Relaxed structures: NbMo3CN3

Biaxial strain was applied to NbMo3CN3 in the (0001) plane. Positive strain is tensile. The atoms and the rest of the lattice relaxed, so that the only stress is the imposed one.

NbMo3CN3 (P3m1), relaxed in r2SCAN (VASP):
{"group": "P3m1", "cell": {"a": 2.895, "c": 11.452}, "sites": [["C", "1b", "1/3", "2/3", 0.1198], ["Mo", "1a", 0, 0, 0.0005], ["Mo", "1a", 0, 0, 0.5017], ["Mo", "1a", 0, 0, 0.7495], ["N", "1b", "1/3", "2/3", 0.3804], ["N", "1c", "2/3", "1/3", 0.6322], ["N", "1c", "2/3", "1/3", 0.8654], ["Nb", "1a", 0, 0, 0.2505]]}

NbMo3CN3 (P3m1), +0.8% biaxial strain in the (0001) plane, relaxed in r2SCAN (VASP):
{"group": "P3m1", "cell": {"a": 2.918, "c": 11.4}, "sites": [["C", "1b", "1/3", "2/3", 0.1198], ["Mo", "1a", 0, 0, 0.0003], ["Mo", "1a", 0, 0, 0.5019], ["Mo", "1a", 0, 0, 0.7494], ["N", "1b", "1/3", "2/3", 0.3805], ["N", "1c", "2/3", "1/3", 0.6319], ["N", "1c", "2/3", "1/3", 0.8656], ["Nb", "1a", 0, 0, 0.2506]]}

NbMo3CN3 (P3m1), +0.8% biaxial strain in the (0001) plane, relaxed in PBEsol (Quantum ESPRESSO):
{"group": "P3m1", "cell": {"a": 2.894, "c": 11.311}, "sites": [["C", "1b", "1/3", "2/3", 0.1197], ["Mo", "1a", 0, 0, 0.5024], ["Mo", "1a", 0, 0, 0.7494], ["Mo", "1a", 0, 0, 0.9995], ["N", "1b", "1/3", "2/3", 0.3805], ["N", "1c", "2/3", "1/3", 0.6311], ["N", "1c", "2/3", "1/3", 0.8663], ["Nb", "1a", 0, 0, 0.2511]]}

NbMo3CN3 (P3m1), +1.6% biaxial strain in the (0001) plane, relaxed in r2SCAN (VASP):
{"group": "P3m1", "cell": {"a": 2.941, "c": 11.348}, "sites": [["C", "1b", "1/3", "2/3", 0.1197], ["Mo", "1a", 0, 0, 0.0001], ["Mo", "1a", 0, 0, 0.5021], ["Mo", "1a", 0, 0, 0.7494], ["N", "1b", "1/3", "2/3", 0.3805], ["N", "1c", "2/3", "1/3", 0.6317], ["N", "1c", "2/3", "1/3", 0.8657], ["Nb", "1a", 0, 0, 0.2507]]}

NbMo3CN3 (P3m1), +1.6% biaxial strain in the (0001) plane, relaxed in PBEsol (Quantum ESPRESSO):
{"group": "P3m1", "cell": {"a": 2.917, "c": 11.261}, "sites": [["C", "1b", "1/3", "2/3", 0.1197], ["Mo", "1a", 0, 0, 0.5027], ["Mo", "1a", 0, 0, 0.7494], ["Mo", "1a", 0, 0, 0.9993], ["N", "1b", "1/3", "2/3", 0.3806], ["N", "1c", "2/3", "1/3", 0.6309], ["N", "1c", "2/3", "1/3", 0.8663], ["Nb", "1a", 0, 0, 0.2511]]}

NbMo3CN3 (P3m1), +2.4% biaxial strain in the (0001) plane, relaxed in r2SCAN (VASP):
{"group": "P3m1", "cell": {"a": 2.964, "c": 11.297}, "sites": [["C", "1b", "1/3", "2/3", 0.1196], ["Mo", "1a", 0, 0, 0.5024], ["Mo", "1a", 0, 0, 0.7493], ["Mo", "1a", 0, 0, 0], ["N", "1b", "1/3", "2/3", 0.3806], ["N", "1c", "2/3", "1/3", 0.6314], ["N", "1c", "2/3", "1/3", 0.8659], ["Nb", "1a", 0, 0, 0.2507]]}

NbMo3CN3 (P3m1), +2.4% biaxial strain in the (0001) plane, relaxed in PBEsol (Quantum ESPRESSO):
{"group": "P3m1", "cell": {"a": 2.94, "c": 11.213}, "sites": [["C", "1b", "1/3", "2/3", 0.1197], ["Mo", "1a", 0, 0, 0.5028], ["Mo", "1a", 0, 0, 0.7494], ["Mo", "1a", 0, 0, 0.9992], ["N", "1b", "1/3", "2/3", 0.3806], ["N", "1c", "2/3", "1/3", 0.6307], ["N", "1c", "2/3", "1/3", 0.8664], ["Nb", "1a", 0, 0, 0.2512]]}

NbMo3CN3 (P3m1), +2.4% biaxial strain in the (0001) plane, other dimensions held, relaxed in r2SCAN (VASP):
{"group": "P3m1", "cell": {"a": 2.964, "c": 11.453}, "sites": [["C", "1b", "1/3", "2/3", 0.1195], ["Mo", "1a", 0, 0, 0.0006], ["Mo", "1a", 0, 0, 0.502], ["Mo", "1a", 0, 0, 0.7493], ["N", "1b", "1/3", "2/3", 0.3808], ["N", "1c", "2/3", "1/3", 0.6321], ["N", "1c", "2/3", "1/3", 0.865], ["Nb", "1a", 0, 0, 0.2506]]}

NbMo3CN3 (P3m1), +2.4% biaxial strain in the (0001) plane, other dimensions held, relaxed in PBEsol (Quantum ESPRESSO):
{"group": "P3m1", "cell": {"a": 2.94, "c": 11.361}, "sites": [["C", "1b", "1/3", "2/3", 0.1196], ["Mo", "1a", 0, 0, 0.5026], ["Mo", "1a", 0, 0, 0.7494], ["Mo", "1a", 0, 0, 0.9997], ["N", "1b", "1/3", "2/3", 0.3808], ["N", "1c", "2/3", "1/3", 0.6312], ["N", "1c", "2/3", "1/3", 0.8657], ["Nb", "1a", 0, 0, 0.2511]]}
